Crystal record: Zr4GaB (P4/mcc)

Zr4GaB was built from Ta4GaB (P4/mcc) by replacing Ta by Zr.

Method
The geometry is from r2SCAN (VASP, 520 eV cutoff) under symmetry constraints. Single-point runs followed with the hybrid HSE06 (VASP). Values from PBEsol (GPAW) and the machine-learned potential PET-OMAD-S follow a separate relaxation.

Computing times, on virtual CPUs of a shared Intel Xeon server
Method | k-points | One run
r2SCAN (VASP) | 5×5×6 | not given
r2SCAN (GPAW) | 5×5×6 | 6.7 min on 8 CPUs
PBEsol (GPAW) | 5×5×6 | 8.1 min on 2 CPUs
rSCAN (VASP) | 5×5×6 | not given
v2-sregTM (VASP) | 5×5×6 | not given
HSE06 (VASP) | 6×6×6 | not given
PET-OMAD-S | n/a | under 1 s on 1 CPU
One run is the wall time to compute the 12-atom cell from scratch, at fixed geometry with those k-points, plus any analysis of its bands, orbitals and charges, which differs between methods. HSE06 (VASP) takes its exact exchange from every second k-point along each axis.

HSE06 tends to make a metal's bands too wide and its moments too large, so a GGA is often nearer to measurement. The density of states is a broadened average over interpolated bands, and can be 20% or more from the value at the Fermi level itself.

Structure
The crystal is tetragonal (P4/mcc). Its primitive cell in POSCAR format:
Zr4GaB
1.0
6.4043 0 0
0 6.4043 0
0 0 5.3976
B Ga Zr
2 2 8
Direct
0.5 0.5 0.25
0.5 0.5 0.75
0 0 0.25
0 0 0.75
0.1773 0.3556 0
0.8227 0.6444 0
0.6444 0.1773 0
0.3556 0.8227 0
0.1773 0.6444 0.5
0.8227 0.3556 0.5
0.6444 0.8227 0.5
0.3556 0.1773 0.5

Stability
At 0 K, PET-OMAD-S finds it unstable, with imaginary vibration at the zone centre (down to 131i cm⁻¹).

Properties
Method | Formation energy (eV/atom) | Volume per atom (Å³) | Bulk modulus (GPa) | Density of states within 0.4 eV of E_F (states/eV per atom)
r2SCAN | −0.429 | 18.45 | n/a | 1.00
HSE06 | n/a | n/a | n/a | 0.78
PBEsol | −0.421 | 17.81 | n/a | 1.07
PET-OMAD-S | −0.431 | 17.81 | 104 | n/a

It has no band gap in r2SCAN, and the states at the Fermi level are mainly Zr d. It has none in HSE06 either.